Orthorhombic CsCoNO4 from first principles

The starting structure is that of CsZnPO4 (Pna21), with Zn replaced by Co, and P replaced by N.

VASP relaxed the atoms and the lattice in PBE+U, with PBE PAW potentials (N, O, Co, Cs_sv), a 520 eV cutoff, Gaussian smearing of 0.05 eV, U = 3.32 eV on Co d and 3×3×5 k-points along the computed cell's own vectors. r2SCAN was run once at that geometry, with no U, from the same starting spins. The spins are collinear and spin–orbit coupling is left out, so no moment has an orbital part. An atom's moment is the part within a sphere round it, so the atoms' moments needn't add up to the cell's. In a test, such moments on V to Ni lay typically 0.2 to 0.4 μB from measured ordered moments. In a test, a search of spin orders like the one below ended with antiparallel spins for three in four known antiferromagnets, and with parallel ones for seven in eight ferromagnets.

Computing times, on virtual CPUs of a shared Intel Xeon server
Method | k-points | Work | Runs | Total CPU time
PBE+U (VASP) | 3×3×5 | 1 cell of 28 atoms, relaxed | 7 | 5.3 h
r2SCAN (VASP) | 3×3×5 | 1 cell of 28 atoms, fixed geometry | 1 | 78 min
A total includes any relaxation, mostly from another method's geometry, and further runs for band edges, spin states, other properties or references, whose cells and meshes can differ.

The PBE+U formation energy is against the pure elements, each relaxed by the same method but with no U on Co. It includes the fitted corrections of Wang et al. (2021) that the Materials Project uses: −0.687 eV for each O and −1.638 eV for each Co. In a test on known compounds, such values lay typically 0.05 eV per atom from measured enthalpies, and over 0.18 in one case of ten. It doesn't show whether the crystal is stable against other compounds.

The crystal is orthorhombic (Pna21). Its 28-atom cell in JSON:
{"lattice_angstrom": [[9.3721, 0.0, 0.0], [0.0, 8.6383, 0.0], [0.0, 0.0, 5.1174]], "species": ["N", "N", "N", "N", "O", "O", "O", "O", "O", "O", "O", "O", "O", "O", "O", "O", "O", "O", "O", "O", "Co", "Co", "Co", "Co", "Cs", "Cs", "Cs", "Cs"], "fractional": [[0.8133, 0.5922, 0.2447], [0.1867, 0.4078, 0.7447], [0.3133, 0.9078, 0.2447], [0.6867, 0.0922, 0.7447], [0.8174, 0.4509, 0.374], [0.6826, 0.9509, 0.874], [0.1989, 0.8211, 0.3309], [0.3174, 0.0491, 0.374], [0.7916, 0.566, 0.9714], [0.3011, 0.3211, 0.8309], [0.2084, 0.434, 0.4714], [0.2916, 0.934, 0.9714], [0.0609, 0.3241, 0.7814], [0.1826, 0.5491, 0.874], [0.4391, 0.8241, 0.2814], [0.9391, 0.6759, 0.2814], [0.5609, 0.1759, 0.7814], [0.8011, 0.1789, 0.8309], [0.6989, 0.6789, 0.3309], [0.7084, 0.066, 0.4714], [0.3636, 0.0986, 0.753], [0.1364, 0.5986, 0.253], [0.8636, 0.4014, 0.753], [0.6364, 0.9014, 0.253], [0.0184, 0.1566, 0.2727], [0.4816, 0.6566, 0.7727], [0.9816, 0.8434, 0.7727], [0.5184, 0.3434, 0.2727]]}

Spin moments in μB, in the same order of atoms:
PBE+U: 0.00 0.00 0.00 0.00 −0.04 0.04 −0.02 0.04 −0.07 0.02 −0.07 0.07 −0.06 −0.04 0.06 −0.06 0.06 −0.02 0.02 0.07 2.66 −2.66 −2.66 2.66 0.00 0.00 0.00 0.00
r2SCAN: 0.00 0.00 0.00 0.00 −0.05 0.05 −0.03 0.05 −0.09 0.03 −0.09 0.09 −0.07 −0.05 0.07 −0.07 0.07 −0.03 0.03 0.09 2.61 −2.61 −2.61 2.61 0.00 0.00 0.00 0.00

Property | Method and value
Net spin moment of the 28-atom cell | PBE+U gives 0.00 μB, r2SCAN gives 0.00 μB
Formation energy | PBE+U gives −1.050 eV/atom
Volume | PBE+U gives 14.80 Å³ per atom

In PBE+U the state given has antiparallel spins that cancel, and a gap at the computed k-points. Its spins started with sizes of 4 μB on Co. The crystal was first relaxed from a start with parallel spins, and two other patterns of signs were then tried at that geometry. The lower lay 2 meV per atom of Co below the first state, so it was relaxed in its turn and is the one given. The first had parallel spins, with a net moment of 12.00 μB for this cell. So small a difference leaves the true order open. The relaxation kept the symmetry of the atoms and their starting spins. Any distortions of under 0.02 Å were then averaged out.